Crystal record: GaGeSiO6 (P2)

The starting structure is that of AlSi2O6 (C222), with Al replaced by Ga and half of the Si replaced by Ge in one ordered arrangement.

Method
Structure relaxed by LDA in the program VASP. Relaxed separately: the machine-learned potential MACE-MPA-0.

Computing times, on virtual CPUs of a shared server
Method | k-points | One run
LDA (VASP) | 7×6×7 | 5 min on 2 CPUs
MACE-MPA-0 | n/a | under 1 s on 1 CPU
One run is the wall time to compute the 9-atom cell from scratch, at fixed geometry with those k-points, plus any analysis of its bands, orbitals and charges, which differs between methods.

A machine-learned potential finds that this structure, once disturbed, distorts and gains at least 19 meV per atom. The density of states is a broadened average over interpolated bands, and can be 20% or more from the value at the Fermi level itself. The k-mesh alone can make changes of about 3% in the density of states, so its trend here is hardly resolved.

Structure
data_GaGeSiO6
_symmetry_space_group_name_H-M 'P2'
_symmetry_Int_Tables_number 3
_cell_length_a 5.24
_cell_length_b 5.926
_cell_length_c 5.286
_cell_angle_alpha 90
_cell_angle_beta 118.34
_cell_angle_gamma 90
loop_
_atom_site_label
_atom_site_fract_x
_atom_site_fract_y
_atom_site_fract_z
O1 0.2232 0.0059 0.4278
O2 0.4174 0.3214 0.2252
O3 0.1836 0.6742 0.8065
Si1 0.5 0.1642 0.5
Ga1 0.5 0.5009 0
Ge1 0 0.8319 0.5

Properties
Formation energy (eV/atom): LDA gives −2.048, MACE-MPA-0 gives −1.951
Volume per atom (Å³): LDA gives 16.05, MACE-MPA-0 gives 16.65
Density of states at E_F (states/eV per atom): LDA gives 0.87

It has no band gap in LDA, and the states at the Fermi level are mainly O p.

Stability
At 0 K, MACE-MPA-0 finds it unstable, with imaginary vibration at the zone centre (down to 63i cm⁻¹).